Monoclinic K2Li2HfSe4 from first principles

The starting structure is a calculated one from the Alexandria database (agm004559571).

Method
Our DFT code relaxed the cell in HSE06, with our DFT code's soft PAW datasets, plane waves to 420 eV, Gaussian smearing of 0.02 eV, and energies, forces and stresses corrected to twice the k-points along each axis by r2SCAN's change. A copy was also relaxed with r2SCAN (our DFT code), the machine-learned potential PET-OMAD-S+D3(BJ) and SCAN (VASP).

Computing times, on virtual CPUs of a shared AMD EPYC server
Method | k-points | One run
HSE06 (our DFT code) | 4×2×4 | 1.7 min on 1 CPU
r2SCAN (our DFT code) | 7×4×7 | 82 s on 1 CPU
SCAN (VASP) | 7×4×7 | not given
MGGAC (VASP) | 7×4×7 | not given
HISS (our DFT code) | 4×2×4 | 97 s on 1 CPU
PET-OMAD-S+D3(BJ) | n/a | under 1 s on 1 CPU
One run is the wall time to compute the 9-atom cell from scratch, at fixed geometry with those k-points, plus any analysis of its bands, orbitals and charges, which differs between methods. Semilocal runs correct the energies, forces and stresses of HSE06 (our DFT code) and HISS (our DFT code) for a coarse k-mesh, and a single run's time leaves them out.

The HSE06 k-mesh is coarse, which can put its gap about 0.05 eV off.

Properties
Property | HSE06 | r2SCAN | PET-OMAD-S+D3(BJ) | SCAN
Band gap (eV) | 1.90 | 1.41 | n/a | 1.35
Formation energy (eV/atom) | −1.466 | −1.528 | −1.354 | −1.492
Volume per atom (Å³) | 24.35 | 24.22 | 22.11 | 23.96
Bulk modulus (GPa) | 33 | 34 | 40 | n/a
Shear modulus (GPa) | 20 | 22 | 26 | n/a
Debye temperature from elasticity (K) | 244 | 253 | 271 | n/a
Highest TO phonon at Γ (cm⁻¹) | n/a | n/a | 451 | n/a

In HSE06 the gap is direct.

Stability
At 0 K, PBEsol in our DFT code finds no imaginary vibration at the zone centre.

Structure
Monoclinic, C2/m (No. 12), with a = 14.981 Å, b = 4.032 Å, c = 7.738 Å, β = 110.3°
Li 4i (0.3190, 0, 0.016)
K 4i (0.1388, 0, 0.561)
Se 4i (0.1898, 0, 0.173), 4i (0.4863, 0, 0.228)
Hf 2a (0, 0, 0)

Hf has 6 Se at 2.69 to 2.73 Å.